Relaxed structures: InGaSSe

In a sheet of InGaSSe, every In atom was replaced by Cu, Ag or Au. Each began in the structure of InGaSSe, and the atoms and the in-plane lattice relaxed within its symmetry.

A sheet of CuGaSSe, unstable to distortion according to a learned potential, relaxed in PBE (GPAW):
4
Lattice="3.8381 0 0 -1.9191 3.3239 0 0 0 17.6956" pbc="T T F"
Se 0 2.216 7.102
Cu 0 0 7.595
Ga 0 0 10.02
S 0 2.216 11.056

A sheet of AuGaSSe, unstable to distortion according to a learned potential, relaxed in PBE (GPAW):
4
Lattice="3.8808 0 0 -1.9404 3.3608 0 0 0 17.8418" pbc="T T F"
Se 0 2.241 6.695
Au 0 0 7.788
Ga 0 0 10.298
S 0 2.241 11.297
